Relaxed structures from a DFT study of Sr on Al's site in Al2O3 (R-3c)

They can include metastable forms and reference structures, such as a clean host or a free molecule. Learned potentials proposed many of the starting structures, and made any amorphous part.

A periodic cell (Al31O48Sr, net moment 1 μB), relaxed in HSE06:
80
Lattice="-4.7595 -8.2436 0 -9.5189 0 0 -4.7595 -2.7479 -8.6638" pbc="T T T"
Al -14.293 -8.252 -8.467
Al -11.778 -4.179 -8.485
Al -9.516 -8.164 -8.435
Al -7.23 -4.131 -8.439
O -13.455 -9.531 -7.551
O -8.388 -9.252 -7.6
O -11.158 -8.357 -7.566
O -15.829 -8.274 -7.56
O -8.762 -6.693 -7.595
O -10.932 -5.54 -7.592
O -6.188 -5.464 -7.573
O -13.322 -4.759 -7.62
O -8.857 -4.22 -7.597
O -11.211 -2.644 -7.572
O -6.824 -2.614 -7.609
O -13.502 -6.799 -7.514
Sr -4.721 -2.825 -7.241
Al -11.836 -6.882 -6.688
Al -7.133 -6.859 -6.739
Al -9.539 -2.722 -6.731
Al -9.505 -5.476 -6.257
Al -16.653 -9.575 -6.216
Al -11.926 -9.62 -6.231
Al -14.294 -5.557 -6.139
O -15.009 -9.724 -5.386
O -12.63 -8.124 -5.384
O -7.86 -8.097 -5.382
O -15.207 -6.895 -5.371
O -10.427 -6.858 -5.404
O -12.613 -5.629 -5.366
O -7.858 -5.597 -5.418
O -10.253 -4.01 -5.41
O -8.096 -2.743 -5.386
O -10.323 -9.687 -5.348
O -5.49 -4.119 -5.323
O -12.734 -2.707 -5.332
Al -14.277 -8.256 -4.551
Al -9.53 -8.254 -4.582
Al -11.893 -4.106 -4.566
Al -7.138 -4.121 -4.573
Al -4.76 -2.745 -4.206
Al -11.902 -6.859 -4.063
Al -7.15 -6.875 -4.076
Al -9.519 -2.75 -4.088
O -8.809 -6.974 -3.255
O -11.161 -5.367 -3.252
O -8.599 -4.137 -3.259
O -3.826 -4.1 -3.255
O -6.404 -2.883 -3.266
O -4.06 -1.254 -3.266
O -11.013 -8.224 -3.202
O -6.216 -8.245 -3.221
O -13.555 -6.983 -3.216
O -6.42 -5.42 -3.198
O -11.135 -2.837 -3.191
O -8.798 -1.254 -3.226
Al -9.521 -5.497 -2.432
Al -4.739 -5.471 -2.416
Al -7.138 -1.416 -2.449
Al -2.426 -1.352 -2.432
Al -9.546 -8.238 -1.958
Al -11.903 -4.102 -1.959
Al -7.128 -4.144 -1.955
Al -14.284 -8.227 -1.922
O -7.865 -2.666 -1.16
O -7.912 -8.352 -1.144
O -10.265 -6.754 -1.096
O -12.81 -5.46 -1.142
O -8.079 -5.488 -1.082
O -10.248 -4.239 -1.095
O -5.48 -4.232 -1.088
O -3.102 -2.621 -1.086
O -5.681 -1.392 -1.105
O -12.678 -8.371 -0.967
O -5.479 -6.785 -0.999
O -10.422 -1.323 -0.992
Al -9.546 -2.777 -0.339
Al -7.204 -6.869 -0.235
Al -11.888 -6.8 -0.232
Al -4.744 -2.756 -0.245

A periodic cell (Al31O48Sr, charge -1), relaxed in DD-RSH-CAM:
80
Lattice="-4.7595 -8.2436 0 -9.5189 0 0 -4.7595 -2.7479 -8.6638" pbc="T T T"
Al -14.275 -8.246 -8.419
Al -9.506 -8.163 -8.445
Al -11.826 -4.174 -8.446
Al -7.212 -4.157 -8.445
O -13.461 -9.573 -7.559
O -8.372 -9.24 -7.622
O -11.155 -8.384 -7.571
O -15.831 -8.288 -7.559
O -13.534 -6.877 -7.559
O -8.76 -6.698 -7.596
O -10.933 -5.552 -7.597
O -6.193 -5.474 -7.57
O -13.324 -4.62 -7.622
O -8.852 -4.242 -7.596
O -11.197 -2.632 -7.57
O -6.847 -2.635 -7.622
Sr -4.755 -2.751 -7.205
Al -11.895 -6.895 -6.74
Al -7.115 -6.861 -6.74
Al -9.535 -2.739 -6.74
Al -9.515 -5.498 -6.264
Al -16.639 -9.577 -6.23
Al -11.942 -9.628 -6.23
Al -14.245 -5.536 -6.23
O -14.999 -9.728 -5.385
O -12.632 -8.135 -5.385
O -7.851 -8.102 -5.383
O -15.195 -6.88 -5.385
O -10.434 -6.876 -5.415
O -12.601 -5.641 -5.383
O -7.862 -5.607 -5.416
O -10.25 -4.016 -5.416
O -8.095 -2.757 -5.383
O -10.34 -9.68 -5.319
O -5.483 -4.124 -5.32
O -12.724 -2.695 -5.319
Al -9.53 -8.252 -4.575
Al -14.275 -8.247 -4.56
Al -11.893 -4.111 -4.575
Al -7.124 -4.135 -4.575
Al -4.756 -2.75 -4.207
Al -11.895 -6.866 -4.086
Al -7.141 -6.875 -4.086
Al -9.51 -2.754 -4.086
O -8.806 -6.977 -3.259
O -11.151 -5.371 -3.259
O -8.588 -4.145 -3.26
O -3.811 -4.106 -3.261
O -6.402 -2.89 -3.261
O -4.054 -1.253 -3.261
O -11.004 -8.225 -3.199
O -6.207 -8.247 -3.227
O -13.55 -6.988 -3.227
O -6.409 -5.423 -3.199
O -11.131 -2.843 -3.198
O -8.789 -1.257 -3.227
Al -9.515 -5.498 -2.41
Al -4.721 -5.476 -2.425
Al -7.134 -1.417 -2.425
Al -2.412 -1.358 -2.425
Al -9.545 -8.243 -1.955
Al -7.123 -4.153 -1.955
Al -11.877 -4.1 -1.955
Al -14.275 -8.246 -1.916
O -7.909 -8.367 -1.155
O -12.801 -5.456 -1.155
O -7.837 -2.676 -1.157
O -10.252 -6.751 -1.094
O -8.065 -5.51 -1.093
O -10.23 -4.237 -1.094
O -5.47 -4.242 -1.09
O -3.108 -2.625 -1.089
O -5.689 -1.387 -1.09
O -12.659 -8.355 -0.999
O -5.472 -6.796 -0.998
O -10.415 -1.349 -0.997
Al -7.213 -6.89 -0.236
Al -11.873 -6.796 -0.236
Al -9.46 -2.809 -0.236
Al -4.756 -2.751 -0.24

A periodic cell (Al31O48Sr, net moment 1 μB), relaxed in DD-RSH-CAM:
80
Lattice="-4.7595 -8.2436 0 -9.5189 0 0 -4.7595 -2.7479 -8.6638" pbc="T T T"
Al -14.289 -8.255 -8.469
Al -11.772 -4.188 -8.494
Al -9.505 -8.168 -8.437
Al -7.23 -4.131 -8.44
O -13.452 -9.534 -7.56
O -8.379 -9.261 -7.609
O -11.149 -8.364 -7.563
O -15.821 -8.275 -7.568
O -8.759 -6.695 -7.596
O -10.925 -5.54 -7.593
O -6.183 -5.471 -7.58
O -13.328 -4.793 -7.637
O -8.85 -4.227 -7.596
O -11.207 -2.651 -7.575
O -6.814 -2.615 -7.619
O -13.486 -6.79 -7.503
Sr -4.713 -2.847 -7.229
Al -11.819 -6.887 -6.683
Al -7.127 -6.863 -6.745
Al -9.534 -2.721 -6.736
Al -9.497 -5.476 -6.26
Al -16.647 -9.578 -6.218
Al -11.921 -9.626 -6.23
Al -14.291 -5.562 -6.131
O -15.001 -9.729 -5.391
O -12.623 -8.125 -5.386
O -7.852 -8.1 -5.385
O -15.201 -6.9 -5.372
O -10.421 -6.861 -5.405
O -12.605 -5.633 -5.366
O -7.852 -5.605 -5.419
O -10.245 -4.011 -5.409
O -8.093 -2.748 -5.389
O -10.318 -9.688 -5.341
O -5.486 -4.127 -5.314
O -12.726 -2.71 -5.326
Al -14.27 -8.262 -4.553
Al -9.525 -8.256 -4.581
Al -11.886 -4.109 -4.565
Al -7.134 -4.128 -4.572
Al -4.754 -2.749 -4.204
Al -11.899 -6.863 -4.061
Al -7.144 -6.88 -4.079
Al -9.514 -2.756 -4.092
O -8.806 -6.979 -3.257
O -11.155 -5.368 -3.253
O -8.592 -4.142 -3.26
O -3.814 -4.106 -3.254
O -6.404 -2.892 -3.268
O -4.056 -1.251 -3.266
O -11.007 -8.227 -3.199
O -6.207 -8.249 -3.224
O -13.551 -6.988 -3.215
O -6.416 -5.423 -3.196
O -11.132 -2.842 -3.191
O -8.792 -1.255 -3.231
Al -7.133 -1.425 -2.456
Al -9.515 -5.503 -2.435
Al -4.732 -5.473 -2.415
Al -2.423 -1.353 -2.435
Al -9.543 -8.242 -1.959
Al -7.122 -4.151 -1.957
Al -11.899 -4.105 -1.96
Al -14.277 -8.227 -1.925
O -7.857 -2.669 -1.169
O -7.91 -8.359 -1.147
O -10.259 -6.753 -1.097
O -12.805 -5.461 -1.145
O -8.076 -5.493 -1.08
O -10.238 -4.242 -1.097
O -5.473 -4.239 -1.088
O -3.097 -2.619 -1.087
O -5.68 -1.399 -1.106
O -12.674 -8.378 -0.964
O -5.473 -6.788 -0.997
O -10.42 -1.323 -1.001
Al -9.55 -2.772 -0.361
Al -7.203 -6.876 -0.233
Al -11.88 -6.8 -0.23
Al -4.738 -2.763 -0.244

A periodic cell (Al31O48Sr, charge +1, net moment 2 μB), relaxed in DD-RSH-CAM:
80
Lattice="-4.7595 -8.2436 0 -9.5189 0 0 -4.7595 -2.7479 -8.6638" pbc="T T T"
Al -14.254 -8.246 -8.512
Al -9.494 -8.107 -8.485
Al -7.244 -4.208 -8.49
Al -11.842 -4.196 -8.431
O -8.218 -9.188 -7.637
O -11.133 -8.393 -7.582
O -13.572 -6.916 -7.556
O -8.764 -6.703 -7.591
O -10.944 -5.559 -7.597
O -6.222 -5.466 -7.567
O -13.367 -4.593 -7.607
O -8.847 -4.255 -7.597
O -11.184 -2.634 -7.573
O -6.956 -2.563 -7.623
O -13.398 -9.652 -7.52
O -15.896 -8.299 -7.497
Sr -4.777 -2.681 -7.232
Al -11.903 -6.893 -6.741
Al -7.153 -6.802 -6.679
Al -9.552 -2.81 -6.697
Al -9.536 -5.516 -6.255
Al -14.256 -5.518 -6.223
Al -16.598 -9.613 -6.136
Al -11.941 -9.58 -6.123
O -14.97 -9.728 -5.381
O -12.643 -8.119 -5.374
O -7.853 -8.113 -5.371
O -15.208 -6.874 -5.388
O -10.444 -6.883 -5.412
O -12.609 -5.644 -5.392
O -7.881 -5.607 -5.402
O -5.499 -4.092 -5.353
O -10.251 -4.021 -5.412
O -8.084 -2.757 -5.372
O -10.329 -9.673 -5.323
O -12.738 -2.706 -5.34
Al -9.526 -8.241 -4.563
Al -11.9 -4.123 -4.583
Al -7.124 -4.135 -4.573
Al -14.28 -8.229 -4.545
Al -4.759 -2.753 -4.2
Al -11.893 -6.863 -4.084
Al -7.142 -6.876 -4.069
Al -9.499 -2.752 -4.06
O -8.803 -6.98 -3.251
O -11.155 -5.372 -3.259
O -8.583 -4.141 -3.255
O -3.806 -4.104 -3.276
O -6.397 -2.888 -3.26
O -4.056 -1.256 -3.262
O -11.003 -8.22 -3.187
O -6.203 -8.246 -3.22
O -13.551 -6.991 -3.225
O -6.404 -5.425 -3.195
O -11.129 -2.844 -3.2
O -8.787 -1.256 -3.216
Al -9.515 -5.492 -2.459
Al -4.707 -5.465 -2.464
Al -7.126 -1.424 -2.425
Al -2.416 -1.365 -2.448
Al -9.53 -8.261 -1.961
Al -11.879 -4.102 -1.963
Al -7.119 -4.13 -1.966
Al -14.275 -8.267 -1.931
O -7.888 -8.358 -1.154
O -12.791 -5.477 -1.162
O -10.224 -6.753 -1.076
O -8.059 -5.507 -1.1
O -10.236 -4.248 -1.083
O -5.466 -4.242 -1.104
O -7.844 -2.675 -1.14
O -3.124 -2.633 -1.105
O -5.696 -1.38 -1.085
O -12.674 -8.376 -0.998
O -5.423 -6.812 -0.962
O -10.432 -1.333 -0.965
Al -11.858 -6.902 -0.36
Al -7.133 -6.839 -0.35
Al -9.477 -2.796 -0.231
Al -4.775 -2.742 -0.249
